Relaxed structures: YN

Biaxial strain was applied to YN in the (110) plane. Positive strain is tensile. The atoms and the rest of the lattice relaxed, so that the only stress is the imposed one.

YN (Fm-3m), relaxed in SOGGA (VASP):
{"group": "Fm-3m", "cell": {"a": 4.845}, "sites": [["N", "4b", 0, 0, 0.5], ["Y", "4a", 0, 0, 0]]}

YN (Fm-3m), relaxed in revM06 (VASP):
{"group": "Fm-3m", "cell": {"a": 4.9}, "sites": [["N", "4b", 0, 0, 0.5], ["Y", "4a", 0, 0, 0]]}

YN (Fm-3m), -1.6% biaxial strain in the (110) plane, relaxed in HSE06 (VASP):
{"group": "Immm", "cell": {"a": 3.394, "b": 3.477, "c": 4.799}, "sites": [["N", "2c", 0, 0, 0.5], ["Y", "2a", 0, 0, 0]]}

YN (Fm-3m), -1.6% biaxial strain in the (110) plane, relaxed in PBEsol (Quantum ESPRESSO):
{"group": "Immm", "cell": {"a": 3.379, "b": 3.463, "c": 4.779}, "sites": [["N", "2c", 0, 0, 0.5], ["Y", "2a", 0, 0, 0]]}

YN (Fm-3m), -1.6% biaxial strain in the (110) plane, relaxed in r2SCAN (VASP):
{"group": "Immm", "cell": {"a": 3.407, "b": 3.491, "c": 4.818}, "sites": [["N", "2c", 0, 0, 0.5], ["Y", "2a", 0, 0, 0]]}

YN (Fm-3m), -1.6% biaxial strain in the (110) plane, relaxed in SOGGA (VASP):
{"group": "Immm", "cell": {"a": 3.371, "b": 3.455, "c": 4.768}, "sites": [["N", "2c", 0, 0, 0.5], ["Y", "2a", 0, 0, 0]]}

YN (Fm-3m), -1.6% biaxial strain in the (110) plane, relaxed in revM06 (VASP):
{"group": "Immm", "cell": {"a": 3.409, "b": 3.492, "c": 4.821}, "sites": [["N", "2c", 0, 0, 0.5], ["Y", "2a", 0, 0, 0]]}

YN (Fm-3m), -1.6% biaxial strain in the (110) plane, relaxed in LDA (SIESTA):
{"group": "Immm", "cell": {"a": 3.358, "b": 3.443, "c": 4.75}, "sites": [["N", "2c", 0, 0, 0.5], ["Y", "2a", 0, 0, 0]]}

YN (Fm-3m), -0.8% biaxial strain in the (110) plane, relaxed in HSE06 (VASP):
{"group": "Immm", "cell": {"a": 3.421, "b": 3.462, "c": 4.838}, "sites": [["N", "2c", 0, 0, 0.5], ["Y", "2a", 0, 0, 0]]}

YN (Fm-3m), -0.8% biaxial strain in the (110) plane, relaxed in PBEsol (Quantum ESPRESSO):
{"group": "Immm", "cell": {"a": 3.407, "b": 3.448, "c": 4.818}, "sites": [["N", "2c", 0, 0, 0.5], ["Y", "2a", 0, 0, 0]]}

YN (Fm-3m), -0.8% biaxial strain in the (110) plane, relaxed in r2SCAN (VASP):
{"group": "Immm", "cell": {"a": 3.434, "b": 3.476, "c": 4.857}, "sites": [["N", "2c", 0, 0, 0.5], ["Y", "2a", 0, 0, 0]]}

YN (Fm-3m), -0.8% biaxial strain in the (110) plane, relaxed in SOGGA (VASP):
{"group": "Immm", "cell": {"a": 3.399, "b": 3.44, "c": 4.806}, "sites": [["N", "2c", 0, 0, 0.5], ["Y", "2a", 0, 0, 0]]}

YN (Fm-3m), -0.8% biaxial strain in the (110) plane, relaxed in revM06 (VASP):
{"group": "Immm", "cell": {"a": 3.437, "b": 3.478, "c": 4.86}, "sites": [["N", "2c", 0, 0, 0.5], ["Y", "2a", 0, 0, 0]]}

YN (Fm-3m), -0.8% biaxial strain in the (110) plane, relaxed in LDA (SIESTA):
{"group": "Immm", "cell": {"a": 3.386, "b": 3.428, "c": 4.788}, "sites": [["N", "2c", 0, 0, 0.5], ["Y", "2a", 0, 0, 0]]}

YN (Fm-3m), +0.8% biaxial strain in the (110) plane, relaxed in HSE06 (VASP):
{"group": "Immm", "cell": {"a": 3.436, "b": 3.476, "c": 4.916}, "sites": [["N", "2c", 0, 0, 0.5], ["Y", "2a", 0, 0, 0]]}

YN (Fm-3m), +0.8% biaxial strain in the (110) plane, relaxed in PBEsol (Quantum ESPRESSO):
{"group": "Immm", "cell": {"a": 3.42, "b": 3.462, "c": 4.895}, "sites": [["N", "2c", 0, 0, 0.5], ["Y", "2a", 0, 0, 0]]}

YN (Fm-3m), +0.8% biaxial strain in the (110) plane, relaxed in r2SCAN (VASP):
{"group": "Immm", "cell": {"a": 3.449, "b": 3.49, "c": 4.935}, "sites": [["N", "2c", 0, 0, 0.5], ["Y", "2a", 0, 0, 0]]}

YN (Fm-3m), +0.8% biaxial strain in the (110) plane, relaxed in SOGGA (VASP):
{"group": "Immm", "cell": {"a": 3.412, "b": 3.453, "c": 4.884}, "sites": [["N", "2c", 0, 0, 0.5], ["Y", "2a", 0, 0, 0]]}

YN (Fm-3m), +0.8% biaxial strain in the (110) plane, relaxed in revM06 (VASP):
{"group": "Immm", "cell": {"a": 3.452, "b": 3.492, "c": 4.939}, "sites": [["N", "2c", 0, 0, 0.5], ["Y", "2a", 0, 0, 0]]}

YN (Fm-3m), +0.8% biaxial strain in the (110) plane, relaxed in LDA (SIESTA):
{"group": "Immm", "cell": {"a": 3.4, "b": 3.44, "c": 4.865}, "sites": [["N", "2c", 0, 0, 0.5], ["Y", "2a", 0, 0, 0]]}

YN (Fm-3m), +1.6% biaxial strain in the (110) plane, relaxed in HSE06 (VASP):
{"group": "Immm", "cell": {"a": 3.424, "b": 3.504, "c": 4.955}, "sites": [["N", "2c", 0, 0, 0.5], ["Y", "2a", 0, 0, 0]]}

YN (Fm-3m), +1.6% biaxial strain in the (110) plane, relaxed in PBEsol (Quantum ESPRESSO):
{"group": "Immm", "cell": {"a": 3.408, "b": 3.489, "c": 4.934}, "sites": [["N", "2c", 0, 0, 0.5], ["Y", "2a", 0, 0, 0]]}

YN (Fm-3m), +1.6% biaxial strain in the (110) plane, relaxed in r2SCAN (VASP):
{"group": "Immm", "cell": {"a": 3.437, "b": 3.518, "c": 4.975}, "sites": [["N", "2c", 0, 0, 0.5], ["Y", "2a", 0, 0, 0]]}

YN (Fm-3m), +1.6% biaxial strain in the (110) plane, relaxed in SOGGA (VASP):
{"group": "Immm", "cell": {"a": 3.399, "b": 3.481, "c": 4.923}, "sites": [["N", "2c", 0, 0, 0.5], ["Y", "2a", 0, 0, 0]]}

YN (Fm-3m), +1.6% biaxial strain in the (110) plane, relaxed in LDA (GPAW):
{"group": "Immm", "cell": {"a": 3.374, "b": 3.455, "c": 4.887}, "sites": [["N", "2c", 0, 0, 0.5], ["Y", "2a", 0, 0, 0]]}

YN (Fm-3m), +1.6% biaxial strain in the (110) plane, relaxed in revM06 (VASP):
{"group": "Immm", "cell": {"a": 3.44, "b": 3.52, "c": 4.978}, "sites": [["N", "2c", 0, 0, 0.5], ["Y", "2a", 0, 0, 0]]}

YN (Fm-3m), +1.6% biaxial strain in the (110) plane, other dimensions held, relaxed in HSE06 (VASP):
{"group": "Immm", "cell": {"a": 3.449, "b": 3.504, "c": 4.955}, "sites": [["N", "2c", 0, 0, 0.5], ["Y", "2a", 0, 0, 0]]}

YN (Fm-3m), +1.6% biaxial strain in the (110) plane, other dimensions held, relaxed in PBEsol (Quantum ESPRESSO):
{"group": "Immm", "cell": {"a": 3.434, "b": 3.489, "c": 4.934}, "sites": [["N", "2c", 0, 0, 0.5], ["Y", "2a", 0, 0, 0]]}

YN (Fm-3m), +1.6% biaxial strain in the (110) plane, other dimensions held, relaxed in r2SCAN (VASP):
{"group": "Immm", "cell": {"a": 3.462, "b": 3.518, "c": 4.975}, "sites": [["N", "2c", 0, 0, 0.5], ["Y", "2a", 0, 0, 0]]}

YN (Fm-3m), +1.6% biaxial strain in the (110) plane, other dimensions held, relaxed in SOGGA (VASP):
{"group": "Immm", "cell": {"a": 3.426, "b": 3.481, "c": 4.923}, "sites": [["N", "2c", 0, 0, 0.5], ["Y", "2a", 0, 0, 0]]}

YN (Fm-3m), +1.6% biaxial strain in the (110) plane, other dimensions held, relaxed in revM06 (VASP):
{"group": "Immm", "cell": {"a": 3.465, "b": 3.52, "c": 4.978}, "sites": [["N", "2c", 0, 0, 0.5], ["Y", "2a", 0, 0, 0]]}

YN (Fm-3m), +1.6% biaxial strain in the (110) plane, other dimensions held, relaxed in LDA (SIESTA):
{"group": "Immm", "cell": {"a": 3.413, "b": 3.468, "c": 4.904}, "sites": [["N", "2c", 0, 0, 0.5], ["Y", "2a", 0, 0, 0]]}
